CuFeZr2O6 (R3)

The starting structure is that of NiTiO3 (R-3), with Ti replaced by Zr and Ni replaced by equal parts of Cu and Fe in one ordered arrangement.

How was it computed?
Structure relaxed by PBE in our DFT code. Also run on that structure: the hybrid HSE06 (our DFT code) and LDA+U (VASP; U = 5.3 eV on Fe d, U = 7 eV on Cu d).

Computing times, on virtual CPUs of a shared Intel Xeon (Granite Rapids) server
Method | k-points | One run
PBE (our DFT code) | 6×6×6 | 2.1 min on 2 CPUs
LDA+U (VASP) | 6×6×6 | not given
r2SCAN+rVV10 (VASP) | 6×6×6 | not given
HSE06 (our DFT code) | 4×4×4 | 2.4 min on 6 CPUs
One run is the wall time to compute the 10-atom cell from scratch, at fixed geometry with those k-points, plus any analysis of its bands, orbitals and charges, which differs between methods.

Bulk CuFeZr2O6 was computed with parallel spins. At its relaxed geometry under PBE, the lower of two antiparallel starts ends within 15 meV per magnetic atom, so the true order is left open.

Where are the atoms?
The crystal is trigonal (R3). Its primitive cell in extended XYZ format, in Å:
10
Lattice="2.7052 1.5618 4.7457 -2.7052 1.5618 4.7457 0 -3.1236 4.7457" pbc="T T T"
O 2.018 -0.14 5.878
O -1.131 -1.678 5.878
O -0.888 1.818 5.878
O -1.773 0.097 8.156
O 0.971 1.486 8.156
O 0.802 -1.584 8.156
Fe 0 0 9.163
Cu 0 0 5.643
Zr 0 0 12.179
Zr 0 0 2.098

What is known of its stability?
At 0 K, PBE finds no imaginary vibration at the zone centre.

What does the calculation predict?
Property | PBE | HSE06 | LDA+U
Band gap (eV) | 0.21 | 1.48 | 1.30
Formation energy (eV/atom) | −2.235 | n/a | n/a
Spin moment per atom (μB) | 0.50 | 0.50 | 0.50
Volume per atom (Å³) | 12.03 | n/a | n/a
Highest TO phonon at Γ (cm⁻¹) | 611 | n/a | n/a

The PBE gap is so narrow that the bands may be crossed or inverted. The force field rigid-ion Morse disagrees on the highest TO phonon at Γ, giving 826 cm⁻¹.